Relaxed structures: GaAl

Biaxial strain was applied to GaAl in the (0001) plane. Positive strain is tensile. Indices refer to the conventional cell of the ordered crystal (R-3m). On the cubic axes of the simpler crystal in which Al and Ga aren't told apart, (0001) is of the type {111}. The atoms and the rest of the lattice relaxed, so that the only stress is the imposed one.

GaAl (R-3m), relaxed in PBE+D4 (VASP) (doubtful: the k-mesh, or the interpolation on it, may be too coarse):
{"group": "R-3m", "cell": {"a": 2.917, "c": 13.411}, "sites": [["Al", "3b", 0, 0, 0.5], ["Ga", "3a", 0, 0, 0]]}

GaAl (R-3m), relaxed in rSCAN (GPAW) (doubtful: the k-mesh, or the interpolation on it, may be too coarse):
{"group": "R-3m", "cell": {"a": 2.936, "c": 13.438}, "sites": [["Al", "3b", 0, 0, 0.5], ["Ga", "3a", 0, 0, 0]]}

GaAl (R-3m), -1% biaxial strain in the (0001) plane, relaxed in PBEsol (GPAW) (doubtful):
{"group": "R-3m", "cell": {"a": 2.908, "c": 13.841}, "sites": [["Al", "3b", 0, 0, 0.5], ["Ga", "3a", 0, 0, 0]]}

GaAl (R-3m), -1% biaxial strain in the (0001) plane, relaxed in rSCAN (GPAW) (doubtful: the k-mesh, or the interpolation on it, may be too coarse):
{"group": "R-3m", "cell": {"a": 2.906, "c": 13.521}, "sites": [["Al", "3b", 0, 0, 0.5], ["Ga", "3a", 0, 0, 0]]}

GaAl (R-3m), -1% biaxial strain in the (0001) plane, relaxed in PBE+D4 (CP2K) (doubtful: the k-mesh, or the interpolation on it, may be too coarse):
{"group": "R-3m", "cell": {"a": 2.895, "c": 13.527}, "sites": [["Al", "3b", 0, 0, 0.5], ["Ga", "3a", 0, 0, 0]]}

GaAl (R-3m), -2% biaxial strain in the (0001) plane, relaxed in PBEsol (GPAW) (doubtful):
{"group": "R-3m", "cell": {"a": 2.879, "c": 14.295}, "sites": [["Al", "3b", 0, 0, 0.5], ["Ga", "3a", 0, 0, 0]]}

GaAl (R-3m), -2% biaxial strain in the (0001) plane, relaxed in rSCAN (GPAW) (doubtful: the k-mesh, or the interpolation on it, may be too coarse):
{"group": "R-3m", "cell": {"a": 2.877, "c": 14.156}, "sites": [["Al", "3b", 0, 0, 0.5], ["Ga", "3a", 0, 0, 0]]}

GaAl (R-3m), -2% biaxial strain in the (0001) plane, relaxed in PBE+D4 (CP2K) (doubtful: the k-mesh, or the interpolation on it, may be too coarse):
{"group": "R-3m", "cell": {"a": 2.865, "c": 14.099}, "sites": [["Al", "3b", 0, 0, 0.5], ["Ga", "3a", 0, 0, 0]]}

GaAl (R-3m), -3% biaxial strain in the (0001) plane, relaxed in PBEsol (GPAW) (doubtful):
{"group": "R-3m", "cell": {"a": 2.849, "c": 14.356}, "sites": [["Al", "3b", 0, 0, 0.5], ["Ga", "3a", 0, 0, 0]]}

GaAl (R-3m), -3% biaxial strain in the (0001) plane, relaxed in PBE+D4 (VASP) (doubtful: the k-mesh, or the interpolation on it, may be too coarse):
{"group": "R-3m", "cell": {"a": 2.829, "c": 14.172}, "sites": [["Al", "3b", 0, 0, 0.5], ["Ga", "3a", 0, 0, 0]]}

GaAl (R-3m), -3% biaxial strain in the (0001) plane, relaxed in rSCAN (GPAW) (doubtful: the k-mesh, or the interpolation on it, may be too coarse):
{"group": "R-3m", "cell": {"a": 2.848, "c": 14.261}, "sites": [["Al", "3b", 0, 0, 0.5], ["Ga", "3a", 0, 0, 0]]}

GaAl (R-3m), -3% biaxial strain in the (0001) plane, other dimensions held, relaxed in PBEsol (GPAW) (doubtful):
{"group": "R-3m", "cell": {"a": 2.849, "c": 13.606}, "sites": [["Al", "3b", 0, 0, 0.5], ["Ga", "3a", 0, 0, 0]]}

GaAl (R-3m), -3% biaxial strain in the (0001) plane, other dimensions held, relaxed in rSCAN (GPAW) (doubtful: the k-mesh, or the interpolation on it, may be too coarse):
{"group": "R-3m", "cell": {"a": 2.848, "c": 13.438}, "sites": [["Al", "3b", 0, 0, 0.5], ["Ga", "3a", 0, 0, 0]]}

GaAl (R-3m), -3% biaxial strain in the (0001) plane, other dimensions held, relaxed in PBE+D4 (CP2K) (doubtful: the k-mesh, or the interpolation on it, may be too coarse):
{"group": "R-3m", "cell": {"a": 2.836, "c": 13.432}, "sites": [["Al", "3b", 0, 0, 0.5], ["Ga", "3a", 0, 0, 0]]}
